Relaxed structures: NaNO3

In NaNO3, one Na atom in 8 was replaced by Li, Mg or Cd. All runs used one cell of 40 atoms, in which the atoms and the lattice relaxed.

Cd substituting for Na in NaNO3 (R-3c), 1 in 8, spin-polarized, relaxed in r2SCAN (VASP):
{"group": "R-3", "cell": {"a": 10.073, "c": 16.449}, "sites": [["Cd", "3b", 0, 0, 0.5], ["N", "6c", 0, 0, 0.2496], ["N", "18f", 0.0037, 0.5028, 0.2506], ["Na", "3a", 0, 0, 0], ["Na", "9d", 0, 0.5, 0.5], ["Na", "9e", 0, 0.5, 0], ["O", "18f", 0.0005, 0.1253, 0.2495], ["O", "18f", 0.0058, 0.6287, 0.2474], ["O", "18f", 0.0381, 0.2024, 0.5846], ["O", "18f", 0.0437, 0.8308, 0.0826]]}

Cd substituting for Na in NaNO3 (R-3c), 1 in 8, spin-polarized, relaxed in PBEsol (VASP):
{"group": "R-3", "cell": {"a": 10.139, "c": 16.661}, "sites": [["Cd", "3b", 0, 0, 0.5], ["N", "6c", 0, 0, 0.2501], ["N", "18f", 0.0052, 0.5038, 0.2501], ["Na", "3a", 0, 0, 0], ["Na", "9d", 0, 0.5, 0.5], ["Na", "9e", 0, 0.5, 0], ["O", "18f", 0.0004, 0.8757, 0.7501], ["O", "18f", 0.0067, 0.6287, 0.2472], ["O", "18f", 0.0384, 0.2016, 0.5837], ["O", "18f", 0.0451, 0.83, 0.0827]]}
